Ta2WS4Te2 (P3m1)

This crystal was derived from Ta2MoS4Te2 (P3m1) by replacing Mo by W.

How was it computed?
r2SCAN+D3(BJ): meta-GGA DFT (VASP), gave the structure
HSE06+D3(BJ): hybrid DFT (VASP), at the r2SCAN+D3(BJ) geometry

Computing times, on virtual CPUs of a shared Intel Xeon server
Method | k-points | One run
r2SCAN+D3(BJ) (VASP) | 10×10×2 | not given
r2SCAN+D3(BJ) (GPAW) | 10×10×2 | 2.4 min on 6 CPUs
r2SCAN+rVV10 (VASP) | 10×10×2 | not given
HSE06+D3(BJ) (VASP) | 10×10×2 | not given
One run is the wall time to compute the 9-atom cell from scratch, at fixed geometry with those k-points, plus any analysis of its bands, orbitals and charges, which differs between methods. HSE06+D3(BJ) (VASP) takes its exact exchange from every second k-point along each axis.

A machine-learned potential finds that this structure, once disturbed, distorts and gains at least 18 meV per atom. The formation energy's elemental references include the S8 molecule. HSE06+D3(BJ) tends to make a metal's bands too wide and its moments too large, so a GGA is often nearer to measurement. The density of states is a broadened average over interpolated bands, and can be 20% or more from the value at the Fermi level itself.

Where are the atoms?
Trigonal, P3m1 (No. 156), with a = 3.378 Å, c = 19.897 Å
S 1a (0, 0, 0.2340), 1a (0, 0, 0.3883), 1b (1/3, 2/3, 0.0813), 1b (1/3, 2/3, 0.9271)
W 1a (0, 0, 0.6433)
Te 1b (1/3, 2/3, 0.5491), 1b (1/3, 2/3, 0.7373)
Ta 1a (0, 0, 0.0044), 1b (1/3, 2/3, 0.3108)

What does the calculation predict?
Formation energy (eV/atom): r2SCAN+D3(BJ) gives −0.841
Volume per atom (Å³): r2SCAN+D3(BJ) gives 21.85
Density of states at E_F (states/eV per atom): r2SCAN+D3(BJ) gives 0.72, HSE06+D3(BJ) gives 0.51

It has no band gap in r2SCAN+D3(BJ). It has none in HSE06+D3(BJ) either.